Relaxed structures: ThC

In ThC, one C atom in 16 was replaced by B, O or P. All runs used one cell of 32 atoms, in which the atoms and the lattice relaxed.

ThC (Fm-3m), relaxed in r2SCAN (our DFT code):
{"group": "Fm-3m", "cell": {"a": 5.362}, "sites": [["C", "4b", 0, 0, 0.5], ["Th", "4a", 0, 0, 0]]}

ThC (Fm-3m), relaxed in PBEsol (our DFT code):
{"group": "Fm-3m", "cell": {"a": 5.294}, "sites": [["C", "4b", 0, 0, 0.5], ["Th", "4a", 0, 0, 0]]}

ThC (Fm-3m), relaxed in optPBE-vdW (VASP):
{"group": "Fm-3m", "cell": {"a": 5.371}, "sites": [["C", "4b", 0, 0, 0.5], ["Th", "4a", 0, 0, 0]]}

ThC (Fm-3m), relaxed in r2SCAN+D3(BJ) (our DFT code):
{"group": "Fm-3m", "cell": {"a": 5.343}, "sites": [["C", "4b", 0, 0, 0.5], ["Th", "4a", 0, 0, 0]]}

ThC (Fm-3m), relaxed in HISS (our DFT code):
{"group": "Fm-3m", "cell": {"a": 5.364}, "sites": [["C", "4b", 0, 0, 0.5], ["Th", "4a", 0, 0, 0]]}

ThC (Fm-3m), relaxed in HSE06 (our DFT code):
{"group": "Fm-3m", "cell": {"a": 5.355}, "sites": [["C", "4b", 0, 0, 0.5], ["Th", "4a", 0, 0, 0]]}

B substituting for C in ThC (Fm-3m), 1 in 16, relaxed in r2SCAN (our DFT code):
{"group": "Im-3m", "cell": {"a": 10.743}, "sites": [["B", "2a", 0, 0, 0], ["C", "6b", 0, 0, 0.5], ["C", "24h", 0, 0.2512, 0.2512], ["Th", "8c", 0.25, 0.25, 0.25], ["Th", "12d", 0, 0.25, 0.5], ["Th", "12e", 0, 0, 0.2541]]}

B substituting for C in ThC (Fm-3m), 1 in 16, relaxed in PBEsol (our DFT code):
{"group": "Im-3m", "cell": {"a": 10.603}, "sites": [["B", "2a", 0, 0, 0], ["C", "6b", 0, 0, 0.5], ["C", "24h", 0, 0.2509, 0.2509], ["Th", "8c", 0.25, 0.25, 0.25], ["Th", "12d", 0, 0.25, 0.5], ["Th", "12e", 0, 0, 0.2542]]}

B substituting for C in ThC (Fm-3m), 1 in 16, relaxed in optPBE-vdW (VASP):
{"group": "Im-3m", "cell": {"a": 10.76}, "sites": [["B", "2a", 0, 0, 0], ["C", "6b", 0, 0, 0.5], ["C", "24h", 0, 0.251, 0.251], ["Th", "8c", 0.25, 0.25, 0.25], ["Th", "12d", 0, 0.25, 0.5], ["Th", "12e", 0, 0, 0.254]]}

B substituting for C in ThC (Fm-3m), 1 in 16, relaxed in r2SCAN+D3(BJ) (our DFT code):
{"group": "Im-3m", "cell": {"a": 10.705}, "sites": [["B", "2a", 0, 0, 0], ["C", "6b", 0, 0, 0.5], ["C", "24h", 0, 0.2511, 0.2511], ["Th", "8c", 0.25, 0.25, 0.25], ["Th", "12d", 0, 0.25, 0.5], ["Th", "12e", 0, 0, 0.254]]}

B substituting for C in ThC (Fm-3m), 1 in 16, relaxed in HISS (our DFT code):
{"group": "Im-3m", "cell": {"a": 10.737}, "sites": [["B", "2a", 0, 0, 0], ["C", "6b", 0, 0, 0.5], ["C", "24h", 0, 0.2513, 0.2513], ["Th", "8c", 0.25, 0.25, 0.25], ["Th", "12d", 0, 0.25, 0.5], ["Th", "12e", 0, 0, 0.2545]]}

B substituting for C in ThC (Fm-3m), 1 in 16, relaxed in HSE06 (our DFT code):
{"group": "Im-3m", "cell": {"a": 10.72}, "sites": [["B", "2a", 0, 0, 0], ["C", "6b", 0, 0, 0.5], ["C", "24h", 0, 0.2512, 0.2512], ["Th", "8c", 0.25, 0.25, 0.25], ["Th", "12d", 0, 0.25, 0.5], ["Th", "12e", 0, 0, 0.2543]]}

O substituting for C in ThC (Fm-3m), 1 in 16, relaxed in r2SCAN (our DFT code):
{"group": "Im-3m", "cell": {"a": 10.71}, "sites": [["C", "6b", 0, 0, 0.5], ["C", "24h", 0, 0.2478, 0.2478], ["O", "2a", 0, 0, 0], ["Th", "8c", 0.25, 0.25, 0.25], ["Th", "12d", 0, 0.25, 0.5], ["Th", "12e", 0, 0, 0.2528]]}

O substituting for C in ThC (Fm-3m), 1 in 16, relaxed in PBEsol (our DFT code):
{"group": "Im-3m", "cell": {"a": 10.573}, "sites": [["C", "6b", 0, 0, 0.5], ["C", "24h", 0, 0.2481, 0.2481], ["O", "2a", 0, 0, 0], ["Th", "8c", 0.25, 0.25, 0.25], ["Th", "12d", 0, 0.25, 0.5], ["Th", "12e", 0, 0, 0.2523]]}

O substituting for C in ThC (Fm-3m), 1 in 16, relaxed in optPBE-vdW (VASP):
{"group": "Im-3m", "cell": {"a": 10.73}, "sites": [["C", "6b", 0, 0, 0.5], ["C", "24h", 0, 0.248, 0.248], ["O", "2a", 0, 0, 0], ["Th", "8c", 0.25, 0.25, 0.25], ["Th", "12d", 0, 0.25, 0.5], ["Th", "12e", 0, 0, 0.2528]]}

O substituting for C in ThC (Fm-3m), 1 in 16, relaxed in r2SCAN+D3(BJ) (our DFT code):
{"group": "Im-3m", "cell": {"a": 10.676}, "sites": [["C", "6b", 0, 0, 0.5], ["C", "24h", 0, 0.2479, 0.2479], ["O", "2a", 0, 0, 0], ["Th", "8c", 0.25, 0.25, 0.25], ["Th", "12d", 0, 0.25, 0.5], ["Th", "12e", 0, 0, 0.2526]]}

O substituting for C in ThC (Fm-3m), 1 in 16, relaxed in HISS (our DFT code):
{"group": "Im-3m", "cell": {"a": 10.698}, "sites": [["C", "6b", 0, 0, 0.5], ["C", "24h", 0, 0.2478, 0.2478], ["O", "2a", 0, 0, 0], ["Th", "8c", 0.25, 0.25, 0.25], ["Th", "12d", 0, 0.25, 0.5], ["Th", "12e", 0, 0, 0.2532]]}

O substituting for C in ThC (Fm-3m), 1 in 16, relaxed in HSE06 (our DFT code):
{"group": "Im-3m", "cell": {"a": 10.683}, "sites": [["C", "6b", 0, 0, 0.5], ["C", "24h", 0, 0.248, 0.248], ["O", "2a", 0, 0, 0], ["Th", "8c", 0.25, 0.25, 0.25], ["Th", "12d", 0, 0.25, 0.5], ["Th", "12e", 0, 0, 0.2529]]}

P substituting for C in ThC (Fm-3m), 1 in 16, relaxed in r2SCAN (our DFT code):
{"group": "Im-3m", "cell": {"a": 10.807}, "sites": [["C", "6b", 0, 0, 0.5], ["C", "24h", 0, 0.2512, 0.2512], ["P", "2a", 0, 0, 0], ["Th", "8c", 0.25, 0.25, 0.25], ["Th", "12d", 0, 0.25, 0.5], ["Th", "12e", 0, 0, 0.2618]]}

P substituting for C in ThC (Fm-3m), 1 in 16, relaxed in PBEsol (our DFT code):
{"group": "Im-3m", "cell": {"a": 10.67}, "sites": [["C", "6b", 0, 0, 0.5], ["C", "24h", 0, 0.251, 0.251], ["P", "2a", 0, 0, 0], ["Th", "8c", 0.25, 0.25, 0.25], ["Th", "12d", 0, 0.25, 0.5], ["Th", "12e", 0, 0, 0.2616]]}

P substituting for C in ThC (Fm-3m), 1 in 16, relaxed in optPBE-vdW (VASP):
{"group": "Im-3m", "cell": {"a": 10.823}, "sites": [["C", "6b", 0, 0, 0.5], ["C", "24h", 0, 0.251, 0.251], ["P", "2a", 0, 0, 0], ["Th", "8c", 0.25, 0.25, 0.25], ["Th", "12d", 0, 0.25, 0.5], ["Th", "12e", 0, 0, 0.2616]]}

P substituting for C in ThC (Fm-3m), 1 in 16, relaxed in r2SCAN+D3(BJ) (our DFT code):
{"group": "Im-3m", "cell": {"a": 10.768}, "sites": [["C", "6b", 0, 0, 0.5], ["C", "24h", 0, 0.2511, 0.2511], ["P", "2a", 0, 0, 0], ["Th", "8c", 0.25, 0.25, 0.25], ["Th", "12d", 0, 0.25, 0.5], ["Th", "12e", 0, 0, 0.2617]]}

P substituting for C in ThC (Fm-3m), 1 in 16, relaxed in HISS (our DFT code):
{"group": "Im-3m", "cell": {"a": 10.8}, "sites": [["C", "6b", 0, 0, 0.5], ["C", "24h", 0, 0.2511, 0.2511], ["P", "2a", 0, 0, 0], ["Th", "8c", 0.25, 0.25, 0.25], ["Th", "12d", 0, 0.25, 0.5], ["Th", "12e", 0, 0, 0.2615]]}

P substituting for C in ThC (Fm-3m), 1 in 16, relaxed in HSE06 (our DFT code):
{"group": "Im-3m", "cell": {"a": 10.787}, "sites": [["C", "6b", 0, 0, 0.5], ["C", "24h", 0, 0.251, 0.251], ["P", "2a", 0, 0, 0], ["Th", "8c", 0.25, 0.25, 0.25], ["Th", "12d", 0, 0.25, 0.5], ["Th", "12e", 0, 0, 0.2614]]}
